Relaxed structures: Zr2Si

In Zr2Si, one Si atom in 8 was replaced by Sn, Sb or Pb. All runs used one cell of 24 atoms, in which the atoms and the lattice relaxed.

Zr2Si (I4/mcm), relaxed in r2SCAN+SOC:
{"group": "I4/mcm", "cell": {"a": 6.632, "c": 5.293}, "sites": [["Si", "4a", 0, 0, 0.25], ["Zr", "8h", 0.1576, 0.3424, 0]]}

Zr2Si (I4/mcm), relaxed in HSEsol:
{"group": "I4/mcm", "cell": {"a": 6.572, "c": 5.245}, "sites": [["Si", "4a", 0, 0, 0.25], ["Zr", "8h", 0.1568, 0.3432, 0]]}

Sn substituting for Si in Zr2Si (I4/mcm), 1 in 8, relaxed in r2SCAN:
{"group": "I422", "cell": {"a": 9.436, "c": 10.699}, "sites": [["Si", "2b", 0, 0, 0.5], ["Si", "4c", 0, 0.5, 0], ["Si", "4d", 0, 0.5, 0.25], ["Si", "4e", 0, 0, 0.2569], ["Sn", "2a", 0, 0, 0], ["Zr", "16k", 0.0923, 0.2509, 0.3751], ["Zr", "16k", 0.0946, 0.2555, 0.8707]]}

Sn substituting for Si in Zr2Si (I4/mcm), 1 in 8, relaxed in PBEsol:
{"group": "I422", "cell": {"a": 9.326, "c": 10.637}, "sites": [["Si", "2b", 0, 0, 0.5], ["Si", "4c", 0, 0.5, 0], ["Si", "4d", 0, 0.5, 0.25], ["Si", "4e", 0, 0, 0.2567], ["Sn", "2a", 0, 0, 0], ["Zr", "16k", 0.0922, 0.2509, 0.3753], ["Zr", "16k", 0.0946, 0.2555, 0.8706]]}

Sn substituting for Si in Zr2Si (I4/mcm), 1 in 8, relaxed in r2SCAN+SOC:
{"group": "I422", "cell": {"a": 9.438, "c": 10.693}, "sites": [["Si", "2b", 0, 0, 0.5], ["Si", "4c", 0, 0.5, 0], ["Si", "4d", 0, 0.5, 0.25], ["Si", "4e", 0, 0, 0.257], ["Sn", "2a", 0, 0, 0], ["Zr", "16k", 0.0922, 0.2509, 0.3752], ["Zr", "16k", 0.0946, 0.2555, 0.8708]]}

Sn substituting for Si in Zr2Si (I4/mcm), 1 in 8, relaxed in HSE06:
{"group": "I422", "cell": {"a": 9.423, "c": 10.65}, "sites": [["Si", "2b", 0, 0, 0.5], ["Si", "4c", 0, 0.5, 0], ["Si", "4d", 0, 0.5, 0.25], ["Si", "4e", 0, 0, 0.2566], ["Sn", "2a", 0, 0, 0], ["Zr", "16k", 0.0927, 0.2507, 0.3749], ["Zr", "16k", 0.095, 0.2553, 0.8706]]}

Sn substituting for Si in Zr2Si (I4/mcm), 1 in 8, relaxed in HSEsol:
{"group": "I422", "cell": {"a": 9.353, "c": 10.589}, "sites": [["Si", "2b", 0, 0, 0.5], ["Si", "4c", 0, 0.5, 0], ["Si", "4d", 0, 0.5, 0.25], ["Si", "4e", 0, 0, 0.2565], ["Sn", "2a", 0, 0, 0], ["Zr", "16k", 0.0929, 0.2507, 0.3749], ["Zr", "16k", 0.0952, 0.2551, 0.8707]]}

Sb substituting for Si in Zr2Si (I4/mcm), 1 in 8, relaxed in r2SCAN:
{"group": "I422", "cell": {"a": 9.421, "c": 10.71}, "sites": [["Sb", "2a", 0, 0, 0], ["Si", "2b", 0, 0, 0.5], ["Si", "4c", 0, 0.5, 0], ["Si", "4d", 0, 0.5, 0.25], ["Si", "4e", 0, 0, 0.2593], ["Zr", "16k", 0.0924, 0.251, 0.3751], ["Zr", "16k", 0.0939, 0.2552, 0.8706]]}

Sb substituting for Si in Zr2Si (I4/mcm), 1 in 8, relaxed in PBEsol:
{"group": "I422", "cell": {"a": 9.316, "c": 10.642}, "sites": [["Sb", "2a", 0, 0, 0], ["Si", "2b", 0, 0, 0.5], ["Si", "4c", 0, 0.5, 0], ["Si", "4d", 0, 0.5, 0.25], ["Si", "4e", 0, 0, 0.2589], ["Zr", "16k", 0.0923, 0.2511, 0.3753], ["Zr", "16k", 0.0939, 0.2551, 0.8707]]}

Sb substituting for Si in Zr2Si (I4/mcm), 1 in 8, relaxed in r2SCAN+SOC:
{"group": "I422", "cell": {"a": 9.423, "c": 10.706}, "sites": [["Sb", "2a", 0, 0, 0], ["Si", "2b", 0, 0, 0.5], ["Si", "4c", 0, 0.5, 0], ["Si", "4d", 0, 0.5, 0.25], ["Si", "4e", 0, 0, 0.2594], ["Zr", "16k", 0.0924, 0.2511, 0.3751], ["Zr", "16k", 0.0939, 0.2552, 0.8706]]}

Sb substituting for Si in Zr2Si (I4/mcm), 1 in 8, relaxed in HSE06:
{"group": "I422", "cell": {"a": 9.407, "c": 10.656}, "sites": [["Sb", "2a", 0, 0, 0], ["Si", "2b", 0, 0, 0.5], ["Si", "4c", 0, 0.5, 0], ["Si", "4d", 0, 0.5, 0.25], ["Si", "4e", 0, 0, 0.2589], ["Zr", "16k", 0.0929, 0.251, 0.3747], ["Zr", "16k", 0.0943, 0.2549, 0.8706]]}

Sb substituting for Si in Zr2Si (I4/mcm), 1 in 8, relaxed in HSEsol:
{"group": "I422", "cell": {"a": 9.339, "c": 10.592}, "sites": [["Sb", "2a", 0, 0, 0], ["Si", "2b", 0, 0, 0.5], ["Si", "4c", 0, 0.5, 0], ["Si", "4d", 0, 0.5, 0.25], ["Si", "4e", 0, 0, 0.2588], ["Zr", "16k", 0.0931, 0.251, 0.3748], ["Zr", "16k", 0.0945, 0.2548, 0.8707]]}

Pb substituting for Si in Zr2Si (I4/mcm), 1 in 8, relaxed in r2SCAN:
{"group": "I422", "cell": {"a": 9.446, "c": 10.734}, "sites": [["Pb", "2a", 0, 0, 0], ["Si", "2b", 0, 0, 0.5], ["Si", "4c", 0, 0.5, 0], ["Si", "4d", 0, 0.5, 0.25], ["Si", "4e", 0, 0, 0.2602], ["Zr", "16k", 0.0924, 0.2513, 0.3751], ["Zr", "16k", 0.0948, 0.2566, 0.8695]]}

Pb substituting for Si in Zr2Si (I4/mcm), 1 in 8, relaxed in PBEsol:
{"group": "I422", "cell": {"a": 9.338, "c": 10.671}, "sites": [["Pb", "2a", 0, 0, 0], ["Si", "2b", 0, 0, 0.5], ["Si", "4c", 0, 0.5, 0], ["Si", "4d", 0, 0.5, 0.25], ["Si", "4e", 0, 0, 0.2597], ["Zr", "16k", 0.0923, 0.2513, 0.3753], ["Zr", "16k", 0.0949, 0.2566, 0.8694]]}

Pb substituting for Si in Zr2Si (I4/mcm), 1 in 8, relaxed in r2SCAN+SOC:
{"group": "I422", "cell": {"a": 9.444, "c": 10.73}, "sites": [["Pb", "2a", 0, 0, 0], ["Si", "2b", 0, 0, 0.5], ["Si", "4c", 0, 0.5, 0], ["Si", "4d", 0, 0.5, 0.25], ["Si", "4e", 0, 0, 0.2604], ["Zr", "16k", 0.0924, 0.2513, 0.3751], ["Zr", "16k", 0.0947, 0.2565, 0.8696]]}

Pb substituting for Si in Zr2Si (I4/mcm), 1 in 8, relaxed in HSE06:
{"group": "I422", "cell": {"a": 9.433, "c": 10.683}, "sites": [["Pb", "2a", 0, 0, 0], ["Si", "2b", 0, 0, 0.5], ["Si", "4c", 0, 0.5, 0], ["Si", "4d", 0, 0.5, 0.25], ["Si", "4e", 0, 0, 0.2596], ["Zr", "16k", 0.0928, 0.2511, 0.3747], ["Zr", "16k", 0.0952, 0.2564, 0.8694]]}

Pb substituting for Si in Zr2Si (I4/mcm), 1 in 8, relaxed in HSEsol:
{"group": "I422", "cell": {"a": 9.364, "c": 10.62}, "sites": [["Pb", "2a", 0, 0, 0], ["Si", "2b", 0, 0, 0.5], ["Si", "4c", 0, 0.5, 0], ["Si", "4d", 0, 0.5, 0.25], ["Si", "4e", 0, 0, 0.2594], ["Zr", "16k", 0.093, 0.2511, 0.3748], ["Zr", "16k", 0.0954, 0.2562, 0.8696]]}
